Relaxed structures: Ga2B2N3P

In Ga2B2N3P at 2 GPa, every P atom was replaced by As or Sb. Each began in the structure of Ga2B2N3P, and the atoms and the lattice relaxed at 2 GPa within its symmetry.

Ga2B2N3As (Pmm2), at 2 GPa, relaxed in rev-vdW-DF2 (VASP):
{"group": "Pmm2", "cell": {"a": 3.08, "b": 6.169, "c": 5.449}, "sites": [["As", "1d", 0.5, 0.5, 0.1696], ["B", "1b", 0, 0.5, 0.3608], ["B", "1c", 0.5, 0, 0.5311], ["Ga", "1a", 0, 0, 0.0246], ["Ga", "1d", 0.5, 0.5, 0.7715], ["N", "1a", 0, 0, 0.3943], ["N", "1b", 0, 0.5, 0.6119], ["N", "1c", 0.5, 0, 0.8029]]}

Ga2B2N3Sb (Pmm2), at 2 GPa, relaxed in rev-vdW-DF2 (VASP) (doubtful):
{"group": "Pmm2", "cell": {"a": 3.191, "b": 6.015, "c": 5.714}, "sites": [["B", "1b", 0, 0.5, 0.394], ["B", "1c", 0.5, 0, 0.522], ["Ga", "1a", 0, 0, 0.0057], ["Ga", "1d", 0.5, 0.5, 0.769], ["N", "1a", 0, 0, 0.3876], ["N", "1b", 0, 0.5, 0.6317], ["N", "1c", 0.5, 0, 0.7817], ["Sb", "1d", 0.5, 0.5, 0.175]]}
